Crystal record: HfMo3N4 (Cmmm)

HfMo3N4 was modelled from HfTi3N4 (Cmmm; itself made from TiN by substitution) by replacing Ti by Mo.

The geometry is from PBE (VASP, 520 eV cutoff) under symmetry constraints. Values from the machine-learned potential SevenNet-0 follow a separate relaxation.

Computing times, on virtual CPUs of a shared server
Method | k-points | One run
PBE (VASP) | 7×7×12 | 2.2 min on 2 CPUs
r2SCAN (VASP) | 7×7×12 | 3.8 min on 4 CPUs
HSE06 (VASP) | 4×4×7 | 41 min on 16 CPUs
SevenNet-0 | n/a | under 1 s on 1 CPU
One run is the wall time to compute the 8-atom cell from scratch, at fixed geometry with those k-points, plus any analysis of its bands, orbitals and charges, which differs between methods.

A machine-learned potential finds that this structure, once disturbed, distorts and gains at least 136 meV per atom. The density of states is a broadened average over interpolated bands, and can be 20% or more from the value at the Fermi level itself.

The crystal is orthorhombic (Cmmm). Its primitive cell in fractional coordinates:
a, b, c = 5.343, 5.343, 3.149 Å; α, β, γ = 90°, 90°, 110.05°
N 0.7487 0.2513 0
N 0.7501 0.7501 0.5
N 0.2499 0.2499 0.5
N 0.2513 0.7487 0
Mo 0 0.5 0.5
Mo 0.5 0 0.5
Mo 0.5 0.5 0
Hf 0 0 0

At 0 K, local-orbital vdW-DF-C09 in the program SIESTA finds it unstable, with imaginary vibration at the zone centre (down to 291i cm⁻¹).

Property | Method and value
Formation energy (eV/atom) | PBE gives −0.497, SevenNet-0 gives −0.628
Volume per atom (Å³) | PBE gives 10.55, SevenNet-0 gives 10.32
Density of states at E_F (states/eV per atom) | PBE gives 0.68
Highest phonon at Γ (cm⁻¹) | SevenNet-0 gives 503

It has no band gap in PBE, and the states at the Fermi level are mainly Mo d. Local-orbital vdW-DF-C09 in the program SIESTA disagrees on the formation energy, giving −0.948 eV/atom.